Y4LiZn (P4/mmm)

This crystal was modelled from Y4AgZn (P4/mmm) by replacing Ag by Li.

Method
r2SCAN: meta-GGA DFT, gave the structure
HSE06: hybrid DFT, relaxed for itself
PBEsol: plane-wave DFT, relaxed for itself
r2SCAN+D3(BJ)+SOC: meta-GGA DFT, relaxed for itself

Computing times, on virtual CPUs of a shared Intel Xeon server
Method | k-points | One run
r2SCAN | 11×11×3 | 53 s on 1 CPU
PBEsol | 11×11×3 | 44 s on 1 CPU
r2SCAN+D3(BJ)+SOC | 11×11×3 | 90 s on 1 CPU
HSE06 | 9×9×3 | 65 s on 4 CPUs
One run is the wall time to compute the 6-atom cell from scratch, at fixed geometry with those k-points, plus any analysis of its bands, orbitals and charges, which differs between methods.

HSE06 tends to make a metal's bands too wide and its moments too large, so a GGA is often nearer to measurement. The density of states is a broadened average over interpolated bands, and can be 20% or more from the value at the Fermi level itself.

Structure
Tetragonal, P4/mmm (No. 123), with a = 3.614 Å, c = 12.550 Å
Zn 1d (1/2, 1/2, 1/2)
Y 2g (0, 0, 0.3620), 2h (1/2, 1/2, 0.1516)
Li 1a (0, 0, 0)

Properties
Property | r2SCAN | HSE06 | PBEsol | r2SCAN+D3(BJ)+SOC
Formation energy (eV/atom) | −0.080 | −0.090 | −0.065 | −0.079
Volume per atom (Å³) | 27.32 | 27.66 | 25.85 | 26.74
Bulk modulus (GPa) | n/a | 42 | 43 | n/a
Density of states at E_F (states/eV per atom) | 1.21 | 0.78 | 1.29 | 1.19
Shear modulus (GPa) | n/a | 31 | 27 | n/a
Debye temperature from elasticity (K) | n/a | 291 | 270 | n/a
Highest phonon at Γ (cm⁻¹) | 336 | 346 | 326 | n/a

It has no band gap in r2SCAN, and the states at the Fermi level are mainly Y d. It has none in HSE06 either.

Stability
At 0 K, r2SCAN finds no imaginary vibration at the zone centre.